Relaxed structures: Mn2Ga5

Biaxial strain was applied to Mn2Ga5 in the (110) plane. Positive strain is tensile. The atoms and the rest of the lattice relaxed, so that the only stress is the imposed one.

Mn2Ga5 (P4/mbm), spin-polarized, relaxed in PBEsol:
{"group": "P4/mbm", "cell": {"a": 8.651, "c": 2.648}, "sites": [["Ga", "2c", 0, 0.5, 0.5], ["Ga", "8j", 0.0643, 0.2058, 0.5], ["Mn", "4g", 0.1781, 0.6781, 0]]}

Mn2Ga5 (P4/mbm), +1.2% biaxial strain in the (110) plane, spin-polarized, relaxed in PBEsol:
{"group": "Cmmm", "cell": {"a": 12.161, "b": 12.38, "c": 2.68}, "sites": [["Ga", "2c", 0, 0.5, 0.5], ["Ga", "2d", 0, 0, 0.5], ["Ga", "8q", 0.1145, 0.3204, 0.5], ["Ga", "8q", 0.1791, 0.1149, 0.5], ["Mn", "4g", 0.1785, 0.5, 0], ["Mn", "4i", 0, 0.1777, 0]]}

Mn2Ga5 (P4/mbm), +1.2% biaxial strain in the (110) plane, spin-polarized, relaxed in r2SCAN (doubtful):
{"group": "Cmmm", "cell": {"a": 12.386, "b": 12.594, "c": 2.725}, "sites": [["Ga", "2c", 0, 0.5, 0.5], ["Ga", "2d", 0, 0, 0.5], ["Ga", "8q", 0.1144, 0.3211, 0.5], ["Ga", "8q", 0.1786, 0.115, 0.5], ["Mn", "4g", 0.1793, 0.5, 0], ["Mn", "4i", 0, 0.1788, 0]]}

Mn2Ga5 (P4/mbm), +2.4% biaxial strain in the (110) plane, spin-polarized, relaxed in PBEsol:
{"group": "Cmmm", "cell": {"a": 12.092, "b": 12.527, "c": 2.712}, "sites": [["Ga", "2c", 0, 0.5, 0.5], ["Ga", "2d", 0, 0, 0.5], ["Ga", "8q", 0.1141, 0.32, 0.5], ["Ga", "8q", 0.1789, 0.1149, 0.5], ["Mn", "4g", 0.1789, 0.5, 0], ["Mn", "4i", 0, 0.1774, 0]]}

Mn2Ga5 (P4/mbm), +2.4% biaxial strain in the (110) plane, spin-polarized, relaxed in r2SCAN (doubtful):
{"group": "Cmmm", "cell": {"a": 12.32, "b": 12.743, "c": 2.757}, "sites": [["Ga", "2c", 0, 0.5, 0.5], ["Ga", "2d", 0, 0, 0.5], ["Ga", "8q", 0.1145, 0.3211, 0.5], ["Ga", "8q", 0.1783, 0.1161, 0.5], ["Mn", "4g", 0.18, 0.5, 0], ["Mn", "4i", 0, 0.1788, 0]]}

Mn2Ga5 (P4/mbm), +3.6% biaxial strain in the (110) plane, spin-polarized, relaxed in PBEsol:
{"group": "Cmmm", "cell": {"a": 12.028, "b": 12.674, "c": 2.744}, "sites": [["Ga", "2c", 0, 0.5, 0.5], ["Ga", "2d", 0, 0, 0.5], ["Ga", "8q", 0.1138, 0.3195, 0.5], ["Ga", "8q", 0.1789, 0.1149, 0.5], ["Mn", "4g", 0.1794, 0.5, 0], ["Mn", "4i", 0, 0.1773, 0]]}

Mn2Ga5 (P4/mbm), +3.6% biaxial strain in the (110) plane, spin-polarized, relaxed in r2SCAN (doubtful):
{"group": "Cmmm", "cell": {"a": 12.243, "b": 12.892, "c": 2.79}, "sites": [["Ga", "2c", 0, 0.5, 0.5], ["Ga", "2d", 0, 0, 0.5], ["Ga", "8q", 0.1141, 0.3215, 0.5], ["Ga", "8q", 0.1782, 0.1187, 0.5], ["Mn", "4g", 0.1823, 0.5, 0], ["Mn", "4i", 0, 0.1784, 0]]}

Mn2Ga5 (P4/mbm), +3.6% biaxial strain in the (110) plane, other dimensions held, spin-polarized, relaxed in PBEsol:
{"group": "Cmmm", "cell": {"a": 12.234, "b": 12.674, "c": 2.744}, "sites": [["Ga", "2c", 0, 0.5, 0.5], ["Ga", "2d", 0, 0, 0.5], ["Ga", "8q", 0.1136, 0.3198, 0.5], ["Ga", "8q", 0.1791, 0.1142, 0.5], ["Mn", "4g", 0.1787, 0.5, 0], ["Mn", "4i", 0, 0.1773, 0]]}

Mn2Ga5 (P4/mbm), +3.6% biaxial strain in the (110) plane, other dimensions held, spin-polarized, relaxed in r2SCAN (doubtful):
{"group": "Cmmm", "cell": {"a": 12.444, "b": 12.892, "c": 2.79}, "sites": [["Ga", "2c", 0, 0.5, 0.5], ["Ga", "2d", 0, 0, 0.5], ["Ga", "8q", 0.1145, 0.3215, 0.5], ["Ga", "8q", 0.1782, 0.1175, 0.5], ["Mn", "4g", 0.181, 0.5, 0], ["Mn", "4i", 0, 0.1784, 0]]}
